Relaxed structures: In2O3

The crystal structure of In2O3 was changed from R-3c to R-3 or R3m. The composition was held, and the atoms and the lattice relaxed within each structure's symmetry.

In2O3 (R-3c), relaxed in RPBE+D3 (VASP):
{"group": "R-3c", "cell": {"a": 5.596, "c": 14.777}, "sites": [["In", "12c", 0, 0, 0.1426], ["O", "18e", 0, 0.2968, 0.25]]}

In2O3 (R-3c), relaxed in PBE+D3 (CP2K):
{"group": "R-3c", "cell": {"a": 5.59, "c": 14.699}, "sites": [["In", "12c", 0, 0, 0.1419], ["O", "18e", 0, 0.2956, 0.25]]}

In2O3 (R-3), relaxed in PBE (GPAW):
{"group": "R-3", "cell": {"a": 5.606, "c": 15.356}, "sites": [["In", "3a", 0, 0, 0], ["In", "3b", 0, 0, 0.5], ["In", "6c", 0, 0, 0.2988], ["O", "18f", 0.0176, 0.71, 0.5936]]}

In2O3 (R-3), relaxed in RPBE+D3 (VASP):
{"group": "R-3", "cell": {"a": 5.637, "c": 15.339}, "sites": [["In", "3a", 0, 0, 0], ["In", "3b", 0, 0, 0.5], ["In", "6c", 0, 0, 0.2971], ["O", "18f", 0.0185, 0.3091, 0.5929]]}

In2O3 (R-3), relaxed in PBE+D3 (CP2K):
{"group": "R-3", "cell": {"a": 5.63, "c": 15.283}, "sites": [["In", "3a", 0, 0, 0], ["In", "3b", 0, 0, 0.5], ["In", "6c", 0, 0, 0.2963], ["O", "18f", 0.0188, 0.7105, 0.5932]]}

In2O3 (R3m), relaxed in PBE (GPAW):
{"group": "R3m", "cell": {"a": 3.543, "c": 19.146}, "sites": [["In", "3a", 0, 0, 0.19], ["In", "3a", 0, 0, 0.6921], ["O", "3a", 0, 0, 0.0337], ["O", "3a", 0, 0, 0.579], ["O", "3a", 0, 0, 0.8082]]}

In2O3 (R3m), relaxed in RPBE+D3 (VASP):
{"group": "R3m", "cell": {"a": 3.559, "c": 19.299}, "sites": [["In", "3a", 0, 0, 0.3075], ["In", "3a", 0, 0, 0.8092], ["O", "3a", 0, 0, 0.1919], ["O", "3a", 0, 0, 0.4206], ["O", "3a", 0, 0, 0.9678]]}

In2O3 (R3m), relaxed in PBE+D3 (CP2K):
{"group": "R3m", "cell": {"a": 3.558, "c": 19.119}, "sites": [["In", "3a", 0, 0, 0.1895], ["In", "3a", 0, 0, 0.6917], ["O", "3a", 0, 0, 0.0348], ["O", "3a", 0, 0, 0.5787], ["O", "3a", 0, 0, 0.8083]]}
